Relaxed structures: CuInTe2

In CuInTe2, every In atom was replaced by Al or Ga. Each began in the structure of CuInTe2, and the atoms and the lattice relaxed within its symmetry.

CuGaTe2 (I-42d), relaxed in PBEsol (VASP):
{"group": "I-42d", "cell": {"a": 5.988, "c": 11.96}, "sites": [["Cu", "4a", 0, 0, 0], ["Ga", "4b", 0, 0, 0.5], ["Te", "8d", 0.2356, 0.25, 0.125]]}

CuGaTe2 (I-42d), held on the lattice of CuInTe2, relaxed in PBEsol (VASP):
{"group": "I-42d", "cell": {"a": 6.182, "c": 12.394}, "sites": [["Cu", "4a", 0, 0, 0], ["Ga", "4b", 0, 0, 0.5], ["Te", "8d", 0.2362, 0.25, 0.125]]}
